Relaxed structures: Ti2Cl3Br3

Sheets with different numbers of (0001) layers were taken from layered Ti2Cl3Br3, stacked as in the bulk. Each sheet stands free in vacuum, and its atoms and in-plane lattice relaxed.

A sheet of Ti2Cl3Br3 (R3), 1 layer, spin-polarized, relaxed in PBE+D3(BJ):
8
Lattice="6.1723 0 0 -3.0862 5.3454 0 0 0 15.9061" pbc="T T F"
Br 4.104 0 6.494
Br 1.034 1.791 6.494
Br -2.052 3.554 6.494
Ti 3.086 1.782 8.033
Ti 0 3.564 8.033
Cl 2.186 0 9.411
Cl -1.093 1.893 9.411
Cl 1.993 3.452 9.411

A sheet of Ti2Cl3Br3 (R3), 2 layers, spin-polarized, relaxed in PBE+D3(BJ):
16
Lattice="6.1616 0 0 -3.0808 5.3361 0 0 0 21.9351" pbc="T T F"
Br 4.1 0 6.485
Br 1.031 1.785 6.485
Br -2.05 3.55 6.485
Ti 3.081 1.779 8.025
Ti 0 3.557 8.025
Cl -1.082 1.875 9.397
Cl 1.998 3.462 9.397
Cl -0.916 5.335 9.397
Br 4.114 0.006 12.536
Br 1.029 1.771 12.536
Br 4.1 3.559 12.536
Ti 0 0 14.069
Ti 3.081 1.779 14.066
Cl 1.991 0.11 15.449
Cl 5.071 1.669 15.449
Cl 2.18 3.557 15.449
